Relaxed structures: AuCuHg2Si2

Hydrostatic pressure was applied to AuCuHg2Si2. The atoms and the lattice relaxed at each pressure.

AuCuHg2Si2 (F222), at 5 GPa, relaxed in PBEsol (VASP):
{"group": "F222", "cell": {"a": 5.232, "b": 8.214, "c": 9.429}, "sites": [["Au", "4a", 0, 0, 0], ["Cu", "4b", 0, 0, 0.5], ["Hg", "8i", 0.25, 0.0861, 0.75], ["Si", "8h", 0.25, 0.25, 0.1111]]}

AuCuHg2Si2 (F222), at 10 GPa, relaxed in PBEsol (VASP):
{"group": "F222", "cell": {"a": 5.172, "b": 8.112, "c": 9.328}, "sites": [["Au", "4a", 0, 0, 0], ["Cu", "4b", 0, 0, 0.5], ["Hg", "8i", 0.25, 0.0861, 0.75], ["Si", "8h", 0.25, 0.25, 0.1117]]}

AuCuHg2Si2 (F222), at 15 GPa, relaxed in PBEsol (VASP):
{"group": "F222", "cell": {"a": 5.121, "b": 8.024, "c": 9.244}, "sites": [["Au", "4a", 0, 0, 0], ["Cu", "4b", 0, 0, 0.5], ["Hg", "8i", 0.25, 0.0859, 0.75], ["Si", "8h", 0.25, 0.25, 0.1121]]}
